Relaxed structures: VNbO4

Films of VNbO4 with (010) faces were cut to different thicknesses. Each has the bulk's composition, and bare surfaces. Indices refer to the conventional cell of the ordered crystal (Pbcn). The in-plane lattice was held at the bulk's, and all atoms relaxed.

VNbO4 (Pbcn), spin-polarized, relaxed in r2SCAN:
{"group": "Pbcn", "cell": {"a": 4.573, "b": 11.633, "c": 4.833}, "sites": [["Nb", "4c", 0, 0.1755, 0.75], ["O", "8d", 0.227, 0.3105, 0.574], ["O", "8d", 0.2467, 0.4367, 0.0803], ["V", "4c", 0, 0.4396, 0.75]]}

The (010) surface of VNbO4 (Pbcn), 5.7 Å film, spin-polarized, relaxed in r2SCAN:
12
Lattice="4.8332 0 0 0 4.5732 0 0 0 17.2949" pbc="T T F"
O 2.208 1.145 6.386
O 0.209 3.428 6.386
V 3.625 0 6.98
Nb 1.208 2.287 7.461
O 4.515 1.216 8.068
O 2.734 3.358 8.068
O 2.099 1.216 9.226
O 0.318 3.358 9.226
Nb 3.625 2.287 9.834
V 1.208 0 10.315
O 4.625 1.145 10.909
O 2.625 3.428 10.909

The (010) surface of VNbO4 (Pbcn), 5.7 Å film, spin-polarized, relaxed in PBEsol:
12
Lattice="4.8273 0 0 0 4.5798 0 0 0 17.2949" pbc="T T F"
O 2.25 1.114 6.431
O 0.164 3.465 6.431
V 3.62 0 7.02
Nb 1.207 2.29 7.473
O 4.473 1.231 8.065
O 2.767 3.349 8.065
O 2.06 1.231 9.229
O 0.354 3.349 9.229
Nb 3.62 2.29 9.822
V 1.207 0 10.275
O 4.663 1.114 10.863
O 2.578 3.465 10.863

The (010) surface of VNbO4 (Pbcn), 11.5 Å film, spin-polarized, relaxed in r2SCAN:
24
Lattice="4.8332 0 0 0 4.5732 0 0 0 23.0277" pbc="T T F"
O 2.425 1.369 6.318
O 4.825 3.204 6.318
V 3.625 0 6.947
Nb 1.208 2.287 7.366
O 0.11 0.818 7.974
O 2.307 3.755 7.974
O 2.428 1.483 9.243
O 4.822 3.09 9.243
V 1.208 0 9.49
Nb 3.625 2.287 10.506
O 0.145 0.841 10.88
O 2.272 3.732 10.88
O 2.561 1.445 12.147
O 4.689 3.128 12.147
Nb 1.208 0 12.521
V 3.625 2.287 13.538
O 0.012 0.803 13.785
O 2.405 3.77 13.785
O 2.526 1.468 15.054
O 4.724 3.105 15.054
Nb 3.625 0 15.662
V 1.208 2.287 16.081
O 0.008 0.917 16.71
O 2.409 3.656 16.71

The (010) surface of VNbO4 (Pbcn), 11.5 Å film, spin-polarized, relaxed in PBEsol (doubtful: this method may have relaxed the cell to another structure than the given one):
24
Lattice="4.8273 0 0 0 4.5798 0 0 0 23.0277" pbc="T T F"
O 2.6 1.144 6.437
O 4.641 3.435 6.437
Nb 1.207 2.29 7.013
V 3.62 0 7.614
O 0.32 1.068 8.082
O 2.094 3.511 8.082
O 2.784 1.106 9.274
O 4.457 3.474 9.274
V 1.207 0 9.513
Nb 3.62 2.29 10.557
O 0.34 1.047 10.873
O 2.073 3.533 10.873
O 2.754 1.243 12.155
O 4.487 3.337 12.155
Nb 1.207 0 12.47
V 3.62 2.29 13.515
O 0.371 1.184 13.754
O 2.043 3.396 13.754
O 2.734 1.222 14.946
O 4.507 3.358 14.946
V 1.207 2.29 15.414
Nb 3.62 0 16.015
O 0.186 1.145 16.591
O 2.228 3.434 16.591

The (010) surface of VNbO4 (Pbcn), 17.2 Å film, spin-polarized, relaxed in r2SCAN:
36
Lattice="4.8332 0 0 0 4.5732 0 0 0 28.7606" pbc="T T F"
O 2.617 1.143 6.313
O 4.633 3.431 6.313
Nb 1.208 2.287 6.859
V 3.625 0 7.528
O 0.362 1.109 7.971
O 2.055 3.464 7.971
O 2.821 1.102 9.222
O 4.429 3.471 9.222
V 1.208 0 9.41
Nb 3.625 2.287 10.514
O 0.347 1.054 10.812
O 2.07 3.519 10.812
O 2.769 1.244 12.14
O 4.481 3.329 12.14
Nb 1.208 0 12.391
V 3.625 2.287 13.625
O 0.394 1.165 13.677
O 2.022 3.408 13.677
O 2.811 1.165 15.084
V 1.208 2.287 15.136
O 4.439 3.408 15.084
Nb 3.625 0 16.37
O 0.352 1.244 16.621
O 2.065 3.329 16.621
O 2.763 1.054 17.949
O 4.486 3.519 17.949
Nb 1.208 2.287 18.246
V 3.625 0 19.351
O 0.405 1.102 19.539
O 2.012 3.471 19.539
O 2.778 1.109 20.79
O 4.472 3.464 20.79
V 1.208 0 21.232
Nb 3.625 2.287 21.901
O 0.2 1.143 22.447
O 2.216 3.431 22.447

The (010) surface of VNbO4 (Pbcn), 17.2 Å film, spin-polarized, relaxed in PBEsol:
36
Lattice="4.8273 0 0 0 4.5798 0 0 0 28.7606" pbc="T T F"
O 2.614 1.137 6.445
O 4.627 3.443 6.445
Nb 1.207 2.29 6.98
V 3.62 0 7.636
O 0.327 1.08 8.065
O 2.086 3.499 8.065
O 2.795 1.106 9.303
O 4.446 3.474 9.303
V 1.207 0 9.475
Nb 3.62 2.29 10.591
O 0.348 1.054 10.842
O 2.066 3.526 10.842
O 2.775 1.252 12.205
O 4.466 3.327 12.205
Nb 1.207 0 12.386
O 0.396 1.178 13.69
V 3.62 2.29 13.658
O 2.018 3.402 13.69
O 2.81 1.178 15.07
V 1.207 2.29 15.103
O 4.431 3.402 15.07
Nb 3.62 0 16.374
O 0.361 1.252 16.556
O 2.053 3.327 16.556
O 2.762 1.054 17.919
O 4.479 3.526 17.919
Nb 1.207 2.29 18.17
V 3.62 0 19.286
O 0.382 1.106 19.458
O 2.032 3.474 19.458
O 2.741 1.08 20.696
O 4.5 3.499 20.696
V 1.207 0 21.125
Nb 3.62 2.29 21.781
O 0.201 1.137 22.316
O 2.213 3.443 22.316
